Relaxed structures: Bi2S3

In a sheet of Bi2S3, one S atom in 18 (3-fold site) was replaced by Br or Sb. All runs used one cell of 30 atoms, in which the atoms and the in-plane lattice relaxed.

Br substituting for S (3-fold site) in a sheet of Bi2S3, 1 in 18, relaxed in r2SCAN:
30
Lattice="9.4902 0 0 0 12.2123 0 0 0 19.0883" pbc="T T F"
S 8.22 3.069 6.502
S 8.23 7.124 6.5
S 8.22 11.178 6.502
Bi 0.035 1.018 7.623
Br 4.284 1.018 7.57
Bi 0.056 5.101 7.618
Bi 0.056 9.147 7.618
S 4.407 5.103 7.969
S 4.407 9.145 7.969
Bi 6.208 3.136 8.642
Bi 6.087 7.124 8.634
Bi 6.208 11.111 8.642
S 1.521 3.072 9.415
S 1.482 7.124 9.433
S 1.521 11.176 9.415
S 7.936 1.018 9.685
S 7.929 5.016 9.678
S 7.929 9.231 9.678
Bi 3.392 5.083 10.474
Bi 3.392 9.164 10.474
Bi 3.305 1.018 10.559
S 5.068 3.022 11.135
S 5.106 7.124 11.147
S 5.068 11.226 11.135
Bi 9.462 3.072 11.474
Bi 9.462 7.124 11.53
Bi 9.462 11.175 11.474
S 1.419 1.018 12.554
S 1.241 5.098 12.638
S 1.241 9.15 12.638

Br substituting for S (3-fold site) in a sheet of Bi2S3, 1 in 18, relaxed in PBEsol:
30
Lattice="9.0389 0 0 0 12.1295 0 0 0 19.0883" pbc="T T F"
S 7.916 3.055 6.488
S 7.944 7.076 6.483
S 7.916 11.096 6.488
Bi 0.169 1.011 7.645
Br 3.928 1.011 7.603
Bi 0.217 5.068 7.63
Bi 0.217 9.083 7.63
S 4.054 5.068 7.984
S 4.054 9.083 7.984
Bi 5.893 3.112 8.547
Bi 5.795 7.076 8.543
Bi 5.893 11.039 8.547
S 1.474 3.039 9.461
S 1.435 7.076 9.479
S 1.474 11.112 9.461
S 7.53 1.011 9.643
S 7.554 5.003 9.622
S 7.554 9.148 9.622
Bi 3.238 5.05 10.563
Bi 3.238 9.101 10.563
Bi 3.176 1.011 10.659
S 4.97 3.008 11.134
S 5.002 7.076 11.124
S 4.97 11.143 11.134
Bi 8.86 3.046 11.452
Bi 8.85 7.076 11.505
Bi 8.86 11.105 11.452
S 1.239 1.011 12.593
S 1.081 5.062 12.644
S 1.081 9.089 12.644

Sb substituting for S (3-fold site) in a sheet of Bi2S3, 1 in 18, spin-polarized, relaxed in r2SCAN:
30
Lattice="10.6068 0 0 0 12.0746 0 0 0 19.0883" pbc="T T F"
S 8.717 3.037 6.843
S 8.717 11.05 6.843
S 8.721 7.044 6.874
Sb 5.36 1.006 7.354
Bi 10.231 1.006 7.781
Bi 10.265 5.031 7.759
Bi 10.265 9.056 7.759
S 5.567 5.102 7.893
S 5.567 8.985 7.893
Bi 6.858 3.047 8.954
Bi 6.923 7.044 9.026
Bi 6.858 11.04 8.954
S 1.556 2.997 9.086
S 1.604 7.044 9.084
S 1.556 11.09 9.086
S 9.082 1.006 10.043
S 9.188 5.053 10.059
S 9.188 9.034 10.059
Bi 3.629 1.006 10.208
Bi 3.642 5.04 10.164
Bi 3.642 9.047 10.164
S 5.053 3.002 11.209
S 5.028 7.044 11.243
S 5.053 11.085 11.209
Bi 0.337 3.042 11.319
Bi 0.377 7.044 11.326
Bi 0.337 11.046 11.319
S 1.932 1.006 12.252
S 1.923 5.007 12.279
S 1.923 9.08 12.279

Sb substituting for S (3-fold site) in a sheet of Bi2S3, 1 in 18, spin-polarized, relaxed in PBEsol:
30
Lattice="10.2008 0 0 0 11.9731 0 0 0 19.0883" pbc="T T F"
S 8.405 3.002 6.778
S 8.426 6.984 6.792
S 8.405 10.966 6.778
Sb 5.027 0.998 7.374
Bi 9.888 0.998 7.773
Bi 9.919 4.99 7.76
Bi 9.919 8.979 7.76
S 5.233 5.041 7.884
S 5.233 8.927 7.884
Bi 6.6 3.009 8.925
Bi 6.6 10.959 8.925
Bi 6.657 6.984 8.979
S 1.557 2.975 9.11
S 1.586 6.984 9.103
S 1.557 10.993 9.11
S 8.667 0.998 10.014
S 8.749 5.01 10.026
S 8.749 8.959 10.026
Bi 3.548 0.998 10.198
Bi 3.535 4.996 10.197
Bi 3.535 8.973 10.197
S 4.97 2.97 11.243
S 4.97 10.999 11.243
Bi 0.281 3.011 11.331
Bi 0.308 6.984 11.338
S 4.969 6.984 11.268
Bi 0.281 10.957 11.331
S 1.831 0.998 12.285
S 1.802 4.969 12.346
S 1.802 8.999 12.346
